Relaxed structures: MgCd4S2Se3

In MgCd4S2Se3, every Mg atom was replaced by Be or Zn. Each began in the structure of MgCd4S2Se3, and the atoms and the lattice relaxed within its symmetry.

MgCd4S2Se3 (R3m), relaxed in MS-PBEl (VASP):
{"group": "R3m", "cell": {"a": 4.262, "c": 52.354}, "sites": [["Cd", "3a", 0, 0, 0.4024], ["Cd", "3a", 0, 0, 0.5965], ["Cd", "3a", 0, 0, 0.8001], ["Cd", "3a", 0, 0, 0.9995], ["Mg", "3a", 0, 0, 0.2015], ["S", "3a", 0, 0, 0.5474], ["S", "3a", 0, 0, 0.7511], ["Se", "3a", 0, 0, 0.1519], ["Se", "3a", 0, 0, 0.3513], ["Se", "3a", 0, 0, 0.9485]]}

ZnCd4S2Se3 (R3m), relaxed in MS-PBEl (VASP):
{"group": "R3m", "cell": {"a": 4.218, "c": 52.179}, "sites": [["Cd", "3a", 0, 0, 0.0011], ["Cd", "3a", 0, 0, 0.1989], ["Cd", "3a", 0, 0, 0.4048], ["Cd", "3a", 0, 0, 0.5974], ["S", "3a", 0, 0, 0.2478], ["S", "3a", 0, 0, 0.4539], ["Se", "3a", 0, 0, 0.052], ["Se", "3a", 0, 0, 0.6484], ["Se", "3a", 0, 0, 0.8464], ["Zn", "3a", 0, 0, 0.7993]]}
